Relaxed structures: ZnSe

Biaxial strain was applied to ZnSe in the (0001) plane. Positive strain is tensile. The atoms and the rest of the lattice relaxed, so that the only stress is the imposed one.

ZnSe (P63mc), -2% biaxial strain in the (0001) plane, relaxed in PBE (VASP):
{"group": "P6_3mc", "cell": {"a": 3.969, "c": 6.728}, "sites": [["Se", "2b", "1/3", "2/3", 0.3719], ["Zn", "2b", "1/3", "2/3", 0.0031]]}
